Cubic Er3CrRh2 from first principles

The starting structure is that of Mg3MnNi2 (Fd-3m), with Mg replaced by Er, Mn replaced by Cr, and Ni replaced by Rh.

VASP relaxed the atoms and the lattice in PBE, with PBE PAW potentials (Cr_pv, Rh_pv, Er_3), a 520 eV cutoff, Gaussian smearing of 0.1 eV and 4×4×4 k-points along the computed cell's own vectors. The spins are collinear and spin–orbit coupling is left out, so no moment has an orbital part. An atom's moment is the part within a sphere round it, so the atoms' moments needn't add up to the cell's. In a test, such moments on V to Ni lay typically 0.2 to 0.4 μB from measured ordered moments. In a test, a search of spin orders like the one below ended with antiparallel spins for three in four known antiferromagnets, and with parallel ones for seven in eight ferromagnets.

Computing times, on virtual CPUs of a shared Intel Xeon server
Method | k-points | Work | Runs | Total CPU time
PBE (VASP) | 4×4×4 | 1 cell of 24 atoms, relaxed | 7 | 9.9 h
A total includes any relaxation, mostly from another method's geometry, and further runs for band edges, spin states, other properties or references, whose cells and meshes can differ.

The 4f electrons of Er are frozen in the core, as in Er³⁺, so no computed moment includes theirs. By Hund's rules the free ion has 9 μB, from spin and orbit together, and a crystal's field can lower that. The PBE formation energy is against the pure elements, each relaxed by the same method, and has no fitted corrections. In a test on known compounds, such values lay typically 0.05 eV per atom from measured enthalpies, and over 0.18 in one case of ten. It doesn't show whether the crystal is stable against other compounds.

The crystal is cubic (Fd-3m). Its 24-atom cell in POSCAR format:
Er3CrRh2
1.0
0 6.2678 6.2678
6.2678 0 6.2678
6.2678 6.2678 0
Cr Rh Er
4 8 12
Direct
0.125 0.125 0.125
0.625 0.125 0.125
0.125 0.625 0.125
0.125 0.125 0.625
0.3301 0.3301 0.3301
0.0098 0.3301 0.3301
0.3301 0.0098 0.3301
0.3301 0.3301 0.0098
0.9199 0.9199 0.9199
0.2402 0.9199 0.9199
0.9199 0.2402 0.9199
0.9199 0.9199 0.2402
0.9472 0.5528 0.5528
0.5528 0.9472 0.9472
0.5528 0.9472 0.5528
0.9472 0.5528 0.9472
0.9472 0.9472 0.5528
0.5528 0.5528 0.9472
0.3028 0.6972 0.6972
0.6972 0.3028 0.3028
0.6972 0.3028 0.6972
0.3028 0.6972 0.3028
0.3028 0.3028 0.6972
0.6972 0.6972 0.3028

Spin moments in μB, without the 4f electrons of Er, in the same order of atoms:
PBE: 2.87 2.87 −2.86 −2.86 −0.01 −0.01 0.01 0.01 −0.01 −0.01 0.01 0.01 0.07 −0.07 0.00 0.00 0.00 0.00 0.07 −0.07 0.00 0.00 0.00 0.00

Net spin moment of the 24-atom cell, without the 4f electrons of Er: PBE gives 0.00 μB
Formation energy: PBE gives −0.428 eV/atom
Volume: PBE gives 20.52 Å³ per atom

In PBE the state given has antiparallel spins that cancel, and no gap or one of under 0.1 eV. Its spins started with sizes of 3 μB on Cr. The crystal was first relaxed from a start with parallel spins, and two other patterns of signs were then tried at that geometry. The lower lay 144 meV per atom of Cr below the first state, so it was relaxed in its turn and is the one given. The first had parallel spins, with a net moment of 11.31 μB for this cell. An order that wasn't tried may lie lower. The relaxation kept the symmetry of the atoms and their starting spins. Any distortions of under 0.02 Å were then averaged out.